Tetragonal Al5N4As from first principles

This crystal was built from In5P4As (I-4; itself made from InP by substitution) by replacing In by Al, then replacing P by N.

PBEsol: plane-wave DFT (our DFT code), gave the structure
PET-MAD-S 1.6+D3(BJ): machine-learned potential, relaxed for itself
r2SCAN: meta-GGA DFT (our DFT code), relaxed for itself
PBE: plane-wave DFT (VASP), relaxed for itself

Computing times, on virtual CPUs of a shared Intel Xeon (Granite Rapids) server
Method | k-points | One run
PBEsol (our DFT code) | 5×5×5 | 29 s on 1 CPU
PBE (VASP) | 5×5×5 | not given
r2SCAN (our DFT code) | 5×5×5 | 25 s on 1 CPU
PET-MAD-S 1.6+D3(BJ) | n/a | under 1 s on 1 CPU
One run is the wall time to compute the 10-atom cell from scratch, at fixed geometry with those k-points, plus any analysis of its bands, orbitals and charges, which differs between methods.

The hardness isn't simulated, but is estimated as 0.151 times the shear modulus, by Teter's empirical rule. In tests on known covalent crystals, that was typically within 20% of the measured hardness, and at times 50% off. It leaves out the hardening of real samples by alloying, dopants and other defects.

Property | PBEsol | PET-MAD-S 1.6+D3(BJ) | r2SCAN | PBE
Band gap (eV) | 1.76 | n/a | 2.38 | 1.86
Formation energy (eV/atom) | −1.058 | −1.222 | −1.193 | −1.007
Volume per atom (Å³) | 12.26 | 12.20 | 12.24 | 12.51
Mean static permittivity | 11.1 | n/a | 10.0 | n/a
Bulk modulus (GPa) | 160 | 170 | 167 | n/a
Vickers hardness estimate (GPa) | 13.0 | 15.2 | 14.8 | n/a
Harmonic-mean electron mass (m_e) | 0.335 | n/a | 0.349 | 0.344
Long-wavelength refractive index | 2.52 | n/a | 2.36 | n/a
Shear modulus (GPa) | 86 | 101 | 98 | n/a

In PBEsol the gap is nearly direct; the valence edge is mainly N p and As p; the conduction edge is mainly Al p.

At 0 K, PBEsol finds no imaginary vibration at the zone centre.

The crystal is tetragonal, I-4 (No. 82), with a = 7.234 Å, c = 4.684 Å. Its sites are N 8g (0.404, 0.311, 0.247); As 2c (0, 1/2, 1/4); Al 8g (0.271, 0.120, 0.452), 2a (0, 0, 0).